Relaxed structures: SrPbTi2O6

The amount of Ta in SrPbTi2O6 was varied, by putting it in place of one Ti atom in cells of 40 and 20 atoms. In each cell the atoms and the lattice relaxed.

Ta substituting for Ti in SrPbTi2O6 (P4mm), 12.5% Ta, spin-polarized, relaxed in PBE (GPAW):
{"group": "Imm2", "cell": {"a": 11.201, "b": 11.207, "c": 8.151}, "sites": [["O", "2a", 0, 0, 0.0093], ["O", "2a", 0, 0, 0.5108], ["O", "2b", 0, 0.5, 0.0086], ["O", "2b", 0, 0.5, 0.5078], ["O", "8e", 0.1257, 0.3759, 0.2557], ["O", "8e", 0.1262, 0.3765, 0.7553], ["O", "8e", 0.1262, 0.1231, 0.257], ["O", "8e", 0.1273, 0.1235, 0.7539], ["O", "8e", 0.2497, 0.2495, 0.0069], ["Pb", "4d", 0, 0.2533, 0.0603], ["Pb", "4d", 0, 0.2602, 0.5526], ["Sr", "4c", 0.2464, 0.5, 0.0297], ["Sr", "4c", 0.2485, 0.5, 0.5348], ["Ta", "2a", 0, 0, 0.7747], ["Ti", "2a", 0, 0, 0.2827], ["Ti", "2b", 0, 0.5, 0.2811], ["Ti", "2b", 0, 0.5, 0.7836], ["Ti", "8e", 0.2479, 0.2477, 0.2831]]}

Ta substituting for Ti in SrPbTi2O6 (P4mm), 25% Ta, spin-polarized, relaxed in PBE (GPAW) (doubtful):
{"group": "Fmm2", "cell": {"a": 11.29, "b": 11.307, "c": 7.998}, "sites": [["O", "4a", 0, 0, 0.2658], ["O", "4a", 0, 0, 0.7666], ["O", "8b", 0.25, 0.25, 0.2651], ["O", "16e", 0.1261, 0.1237, 0.5123], ["O", "16e", 0.1268, 0.123, 0.0154], ["Pb", "8c", 0, 0.2419, 0.2922], ["Sr", "8d", 0.2498, 0, 0.7703], ["Ta", "4a", 0, 0, 0.0166], ["Ti", "4a", 0, 0, 0.5211], ["Ti", "8b", 0.25, 0.25, 0.0222]]}
